Relaxed structures: V4Co4SiGe3

In V4Co4SiGe3, every V atom was replaced by Nb or Mo. Each began in the structure of V4Co4SiGe3, and the atoms and the lattice relaxed within its symmetry.

Nb4Co4SiGe3 (P-43m), held on the lattice of V4Co4SiGe3, relaxed in PBEsol (VASP):
{"group": "P-43m", "cell": {"a": 5.425}, "sites": [["Co", "4e", 0.2475, 0.2475, 0.2475], ["Ge", "3c", 0, 0.5, 0.5], ["Nb", "1b", 0.5, 0.5, 0.5], ["Nb", "3d", 0, 0, 0.5], ["Si", "1a", 0, 0, 0]]}
